Relaxed structures: Ga3AlP4

In Ga3AlP4, every P atom was replaced by N or As. Each began in the structure of Ga3AlP4, and the atoms and the lattice relaxed within its symmetry.

Ga3AlP4 (R3m), relaxed in r2SCAN (our DFT code):
{"group": "R3m", "cell": {"a": 3.86, "c": 37.812}, "sites": [["Al", "3a", 0, 0, 0.0001], ["Ga", "3a", 0, 0, 0.2498], ["Ga", "3a", 0, 0, 0.5], ["Ga", "3a", 0, 0, 0.7502], ["P", "3a", 0, 0, 0.1874], ["P", "3a", 0, 0, 0.4376], ["P", "3a", 0, 0, 0.6875], ["P", "3a", 0, 0, 0.9374]]}

Ga3AlP4 (R3m), relaxed in SG4 (VASP):
{"group": "R3m", "cell": {"a": 3.843, "c": 37.636}, "sites": [["Al", "3a", 0, 0, 0], ["Ga", "3a", 0, 0, 0.2498], ["Ga", "3a", 0, 0, 0.5], ["Ga", "3a", 0, 0, 0.7502], ["P", "3a", 0, 0, 0.0627], ["P", "3a", 0, 0, 0.3124], ["P", "3a", 0, 0, 0.5624], ["P", "3a", 0, 0, 0.8126]]}

Ga3AlP4 (R3m), relaxed in PBE0 (our DFT code):
{"group": "R3m", "cell": {"a": 3.863, "c": 37.859}, "sites": [["Al", "3a", 0, 0, 0], ["Ga", "3a", 0, 0, 0.2499], ["Ga", "3a", 0, 0, 0.5], ["Ga", "3a", 0, 0, 0.7501], ["P", "3a", 0, 0, 0.0625], ["P", "3a", 0, 0, 0.3125], ["P", "3a", 0, 0, 0.5624], ["P", "3a", 0, 0, 0.8125]]}

Ga3AlN4 (R3m), relaxed in r2SCAN (our DFT code):
{"group": "R3m", "cell": {"a": 3.158, "c": 30.947}, "sites": [["Al", "3a", 0, 0, 0], ["Ga", "3a", 0, 0, 0.2509], ["Ga", "3a", 0, 0, 0.4999], ["Ga", "3a", 0, 0, 0.7492], ["N", "3a", 0, 0, 0.0609], ["N", "3a", 0, 0, 0.3143], ["N", "3a", 0, 0, 0.5628], ["N", "3a", 0, 0, 0.812]]}

Ga3AlN4 (R3m), relaxed in SG4 (VASP):
{"group": "R3m", "cell": {"a": 3.154, "c": 30.894}, "sites": [["Al", "3a", 0, 0, 0.0001], ["Ga", "3a", 0, 0, 0.2508], ["Ga", "3a", 0, 0, 0.5001], ["Ga", "3a", 0, 0, 0.7491], ["N", "3a", 0, 0, 0.188], ["N", "3a", 0, 0, 0.4372], ["N", "3a", 0, 0, 0.6858], ["N", "3a", 0, 0, 0.9391]]}

Ga3AlN4 (R3m), relaxed in PBE0 (our DFT code):
{"group": "R3m", "cell": {"a": 3.157, "c": 30.931}, "sites": [["Al", "3a", 0, 0, 0], ["Ga", "3a", 0, 0, 0.2509], ["Ga", "3a", 0, 0, 0.5001], ["Ga", "3a", 0, 0, 0.7491], ["N", "3a", 0, 0, 0.188], ["N", "3a", 0, 0, 0.4372], ["N", "3a", 0, 0, 0.6858], ["N", "3a", 0, 0, 0.9391]]}

Ga3AlAs4 (R3m), relaxed in r2SCAN (our DFT code):
{"group": "R3m", "cell": {"a": 4.01, "c": 39.267}, "sites": [["Al", "3a", 0, 0, 0.9999], ["As", "3a", 0, 0, 0.0625], ["As", "3a", 0, 0, 0.3126], ["As", "3a", 0, 0, 0.5625], ["As", "3a", 0, 0, 0.8126], ["Ga", "3a", 0, 0, 0.2499], ["Ga", "3a", 0, 0, 0.5], ["Ga", "3a", 0, 0, 0.7501]]}

Ga3AlAs4 (R3m), relaxed in SG4 (VASP):
{"group": "R3m", "cell": {"a": 4.002, "c": 39.175}, "sites": [["Al", "3a", 0, 0, 0.0001], ["As", "3a", 0, 0, 0.1874], ["As", "3a", 0, 0, 0.4376], ["As", "3a", 0, 0, 0.6875], ["As", "3a", 0, 0, 0.9374], ["Ga", "3a", 0, 0, 0.2499], ["Ga", "3a", 0, 0, 0.5], ["Ga", "3a", 0, 0, 0.7501]]}

Ga3AlAs4 (R3m), relaxed in PBE0 (our DFT code):
{"group": "R3m", "cell": {"a": 4.015, "c": 39.34}, "sites": [["Al", "3a", 0, 0, 0.9999], ["As", "3a", 0, 0, 0.0625], ["As", "3a", 0, 0, 0.3126], ["As", "3a", 0, 0, 0.5625], ["As", "3a", 0, 0, 0.8125], ["Ga", "3a", 0, 0, 0.25], ["Ga", "3a", 0, 0, 0.5], ["Ga", "3a", 0, 0, 0.7501]]}

Ga3AlAs4 (R3m), held on the lattice of Ga3AlP4, relaxed in r2SCAN (our DFT code):
{"group": "R3m", "cell": {"a": 3.86, "c": 37.812}, "sites": [["Al", "3a", 0, 0, 0.0001], ["As", "3a", 0, 0, 0.1874], ["As", "3a", 0, 0, 0.4376], ["As", "3a", 0, 0, 0.6875], ["As", "3a", 0, 0, 0.9375], ["Ga", "3a", 0, 0, 0.2498], ["Ga", "3a", 0, 0, 0.5], ["Ga", "3a", 0, 0, 0.7501]]}

Ga3AlAs4 (R3m), held on the lattice of Ga3AlP4, relaxed in PBEsol (our DFT code):
{"group": "R3m", "cell": {"a": 3.852, "c": 37.729}, "sites": [["Al", "3a", 0, 0, 0.9999], ["As", "3a", 0, 0, 0.0626], ["As", "3a", 0, 0, 0.3125], ["As", "3a", 0, 0, 0.5624], ["As", "3a", 0, 0, 0.8126], ["Ga", "3a", 0, 0, 0.2499], ["Ga", "3a", 0, 0, 0.5], ["Ga", "3a", 0, 0, 0.7502]]}

Ga3AlAs4 (R3m), held on the lattice of Ga3AlP4, relaxed in SG4 (VASP):
{"group": "R3m", "cell": {"a": 3.843, "c": 37.636}, "sites": [["Al", "3a", 0, 0, 0], ["As", "3a", 0, 0, 0.1874], ["As", "3a", 0, 0, 0.4376], ["As", "3a", 0, 0, 0.6876], ["As", "3a", 0, 0, 0.9374], ["Ga", "3a", 0, 0, 0.2498], ["Ga", "3a", 0, 0, 0.5], ["Ga", "3a", 0, 0, 0.7501]]}

Ga3AlAs4 (R3m), held on the lattice of Ga3AlP4, relaxed in PBE0 (our DFT code):
{"group": "R3m", "cell": {"a": 3.863, "c": 37.859}, "sites": [["Al", "3a", 0, 0, 0.9999], ["As", "3a", 0, 0, 0.0625], ["As", "3a", 0, 0, 0.3126], ["As", "3a", 0, 0, 0.5625], ["As", "3a", 0, 0, 0.8125], ["Ga", "3a", 0, 0, 0.25], ["Ga", "3a", 0, 0, 0.5], ["Ga", "3a", 0, 0, 0.7501]]}
